Trigonal Ba2CaV2O8 from first principles

Ba2CaV2O8 was modelled from Ba2SrV2O8 (R-3m) by replacing Sr by Ca.

How was it computed?
The geometry is from HSE06 (our DFT code, 420 eV cutoff) under symmetry constraints. Values from r2SCAN (our DFT code) and the machine-learned potential PET-OMat-S+D3(BJ) follow a separate relaxation.

Computing times, on virtual CPUs of a shared AMD EPYC server
Method | k-points | One run
HSE06 (our DFT code) | 5×5×5 | 45 s on 4 CPUs
HSE06 (VASP) | 3×3×3 | not given
r2SCAN (our DFT code) | 5×5×5 | 41 s on 1 CPU
r2SCAN+D3(BJ) (our DFT code) | 5×5×5 | 19 s on 1 CPU
DD-r2SCANH (VASP) | 3×3×3 | not given
HSE06+BSE (VASP) | 4×4×4 | not given
PET-OMat-S+D3(BJ) | n/a | under 1 s on 1 CPU
One run is the wall time to compute the 13-atom cell from scratch, at fixed geometry with those k-points, plus any analysis of its bands, orbitals and charges, which differs between methods. One run of DD-r2SCANH (VASP) leaves out the run for its permittivity. Semilocal runs correct the energies, forces and stresses of HSE06 (VASP) for a coarse k-mesh, and a single run's time leaves them out. The time of a method with +BSE in its name includes its semilocal bands and screening, but not the run whose gap it borrows.

A machine-learned potential finds that this structure, once disturbed, distorts and gains at least 9 meV per atom.

Where are the atoms?
{"space_group": "R-3m (No. 166, hexagonal axes)", "abc_angstrom": [5.732, 5.732, 20.674], "angles": [90, 90, 120], "sites": [["O", "6c", 0, 0, 0.3208], ["O", "18h", 0.1699, 0.3397, 0.0938], ["V", "6c", 0, 0, 0.4008], ["Ca", "3a", 0, 0, 0], ["Ba", "6c", 0, 0, 0.2015]]}

Ca has 6 O at 2.57 Å; V has 4 O at 1.65 to 1.71 Å.

What is known of its stability?
At 0 K, PBEsol in our DFT code finds it unstable, with imaginary vibration at the zone centre (down to 72i cm⁻¹).

What does the calculation predict?
Band gap (eV): HSE06 gives 5.49, r2SCAN gives 4.20
Formation energy (eV/atom): HSE06 gives −2.919, r2SCAN gives −3.078
Volume per atom (Å³): HSE06 gives 15.09, r2SCAN gives 15.05, PET-OMat-S+D3(BJ) gives 15.39
Harmonic-mean electron mass (m_e): r2SCAN gives 1.984
Highest TO phonon at Γ (cm⁻¹): PET-OMat-S+D3(BJ) gives 918

In HSE06 the gap is indirect. AK13 in the program VASP disagrees on the harmonic-mean electron mass, giving 3.017 m_e. Excitons were added by the Bethe-Salpeter equation (HSE06+BSE, in VASP), on PBEsol bands moved rigidly to the gap of HSE06. In tests, such excitons' binding energies lay up to 35% above those of published calculations. The ions are held still. In a polar crystal their screening weakens the real binding, at times severalfold if it is well under 1 eV. The equation's k-mesh and limited bands can put its refractive index 5% off, or 10% near the absorption edge. HSE06's gap is often 1 to 3 eV too narrow in a wide-gap crystal, and about 1 eV in a thin film, which puts the excitons too low by as much, and an index up to 15% too high. In HSE06+BSE, the lowest direct exciton's binding energy is 1.94 eV, the lowest bright exciton's energy is 3.79 eV and the mean refractive index at 589 nm is 2.00. The binding energy counts from the smallest direct gap, and that exciton is dark or weak.